Relaxed structures: Mn3N2

Films of Mn3N2 with (101) faces were cut to different thicknesses. Each has the bulk's composition, and bare surfaces. The in-plane lattice was held at the bulk's, and all atoms relaxed.

The (101) surface of Mn3N2 (I4/mmm), 5.4 Å film, spin-polarized, not the ground state, relaxed in r2SCAN (doubtful: the cell's symmetry or starting geometry may have kept it from a lower structure):
10
Lattice="2.9301 0 0 -1.4651 6.2062 0 0 0 17.4657" pbc="T T F"
Mn 1.465 1.927 6.531
N 1.465 3.769 7.041
N 0 1.092 7.637
Mn 1.465 5.427 7.687
Mn 0 3.44 8.369
Mn 1.465 0.807 9.097
N 1.465 3.155 9.829
Mn 1.465 5.026 9.778
N 0 0.478 10.424
Mn 0 2.319 10.935

The (101) surface of Mn3N2 (I4/mmm), 5.4 Å film, spin-polarized, not the ground state, relaxed in PBEsol (doubtful):
10
Lattice="2.7934 0 0 -1.3967 6.089 0 0 0 17.4657" pbc="T T F"
Mn 1.397 1.87 6.881
N 1.397 3.625 7.07
N 0 0.974 7.516
Mn 1.397 5.307 7.694
Mn 0 3.336 8.339
Mn 1.397 0.83 9.126
Mn 1.397 4.949 9.772
N 1.397 3.192 9.949
N 0 0.541 10.395
Mn 0 2.296 10.585

The (101) surface of Mn3N2 (I4/mmm), 8.2 Å film, spin-polarized, not the ground state, relaxed in r2SCAN:
15
Lattice="2.9301 0 0 -1.4651 6.2062 0 0 0 20.1847" pbc="T T F"
Mn 1.465 1.771 6.405
N 1.465 3.695 6.967
Mn 1.465 5.582 7.207
N 0 1.287 7.798
Mn 0 3.339 8.204
Mn 1.465 1.001 9.143
N 1.465 2.999 9.676
Mn 1.465 4.9 10.092
N 0 0.594 10.508
Mn 0 2.593 11.041
Mn 1.465 0.255 11.981
N 1.465 2.306 12.387
Mn 1.465 4.217 12.978
N 1.465 6.105 13.218
Mn 0 1.823 13.78

The (101) surface of Mn3N2 (I4/mmm), 8.2 Å film, spin-polarized, not the ground state, relaxed in PBEsol (doubtful):
15
Lattice="2.7934 0 0 -1.3967 6.089 0 0 0 20.1847" pbc="T T F"
Mn 1.397 1.91 6.845
N 1.397 3.677 7.027
N 0 1.012 7.554
Mn 1.397 5.319 7.718
Mn 0 3.281 8.339
Mn 1.397 0.982 9.165
N 1.397 2.934 9.704
Mn 1.397 4.807 10.092
N 0 0.591 10.481
Mn 0 2.544 11.02
Mn 1.397 0.245 11.846
Mn 1.397 4.295 12.467
N 1.397 2.513 12.63
N 1.397 5.938 13.158
Mn 0 1.616 13.34

The (101) surface of Mn3N2 (I4/mmm), 10.9 Å film, spin-polarized, not the ground state, relaxed in r2SCAN:
20
Lattice="2.9301 0 0 -1.4651 6.2062 0 0 0 22.9036" pbc="T T F"
Mn 1.465 1.784 6.342
N 1.465 3.707 6.884
Mn 1.465 5.594 7.1
N 0 1.292 7.715
Mn 0 3.372 8.137
Mn 1.465 0.982 9.084
N 1.465 3.024 9.607
Mn 1.465 4.911 10.056
N 0 0.6 10.49
Mn 0 2.646 10.995
Mn 1.465 0.294 11.908
N 1.465 2.341 12.413
Mn 1.465 4.235 12.848
N 1.465 6.123 13.297
Mn 0 1.959 13.819
Mn 0 5.775 14.766
N 1.465 1.648 15.189
Mn 1.465 3.553 15.804
N 1.465 5.44 16.02
Mn 0 1.156 16.562

The (101) surface of Mn3N2 (I4/mmm), 10.9 Å film, spin-polarized, not the ground state, relaxed in PBEsol (doubtful):
20
Lattice="2.7934 0 0 -1.3967 6.089 0 0 0 22.9036" pbc="T T F"
Mn 1.397 1.961 6.833
N 1.397 3.736 7.042
N 0 1.05 7.605
Mn 1.397 5.354 7.743
Mn 0 3.323 8.358
Mn 1.397 1.088 9.164
N 1.397 3.012 9.706
Mn 1.397 4.856 10.054
N 0 0.592 10.468
Mn 0 2.506 11.015
Mn 1.397 0.378 11.889
N 1.397 2.293 12.435
Mn 1.397 4.118 12.85
N 1.397 5.962 13.197
Mn 0 1.797 13.74
Mn 0 5.651 14.545
Mn 1.397 3.62 15.161
N 1.397 1.835 15.299
N 1.397 5.238 15.861
Mn 0 0.924 16.07
